Crystal record: W2TaAl (P42/mmc)

This crystal was modelled from W2MoAl (P42/mmc) by replacing Mo by Ta.

Our DFT code relaxed the cell in r2SCAN, with our DFT code's soft PAW datasets, plane waves to 500 eV, Gaussian smearing of 0.1 eV. A copy was also relaxed with PBEsol (our DFT code) and LDA+SOC (VASP).

Computing times, on virtual CPUs of a shared AMD EPYC server
Method | k-points | One run
r2SCAN (our DFT code) | 7×7×7 | 45 s on 1 CPU
PBEsol (our DFT code) | 7×7×7 | 24 s on 1 CPU
LDA+SOC (VASP) | 7×7×7 | not given
SCAN (GPAW) | 7×7×7 | not given
TM (VASP) | 7×7×7 | not given
HSE06 (our DFT code) | 6×6×6 | 58 s on 4 CPUs
HISS (our DFT code) | 6×6×6 | 56 s on 4 CPUs
One run is the wall time to compute the 8-atom cell from scratch, at fixed geometry with those k-points, plus any analysis of its bands, orbitals and charges, which differs between methods.

The resistivity is only the part that phonons cause in a perfect, ordered crystal, by the Boltzmann equation with harmonic phonons and no thermal expansion. In tests, half of 74 compounds measured 1.1 to 2 times r2SCAN's value, or 1.2 to 2.1 times PBEsol's, in part from their defects. A quarter measured more, carbides often several times as much, and a few about a third less than was computed. Spin-orbit coupling is left out, and can matter with Ta or W: in tests with Ta, W, Re, Ir and Pt, leaving it out put the resistivity 4 to 36% low. The mean over directions is the inverse of the mean conductivity, and is near a polycrystal's value.

Property | r2SCAN | PBEsol | LDA+SOC
Formation energy (eV/atom) | −0.143 | −0.121 | n/a
Volume per atom (Å³) | 15.94 | 15.74 | 15.45
Resistivity from phonons at 300 K (mean over directions), in μΩ cm | 55.3 | 53.0 | n/a
Bulk modulus (GPa) | n/a | 242 | n/a

It has no band gap in r2SCAN, and the states at the Fermi level are mainly W d and Ta d. It has none in HSE06 or HISS either. The force field EAM disagrees on the volume per atom, giving 17.29 Å³.

At 0 K, r2SCAN finds no imaginary vibration in a supercell of 96 atoms.

Tetragonal, P42/mmc (No. 131), with a = 5.037 Å, c = 5.024 Å
Al 2c (0, 1/2, 0)
Ta 2f (1/2, 1/2, 1/4)
W 4j (0.251, 0, 0)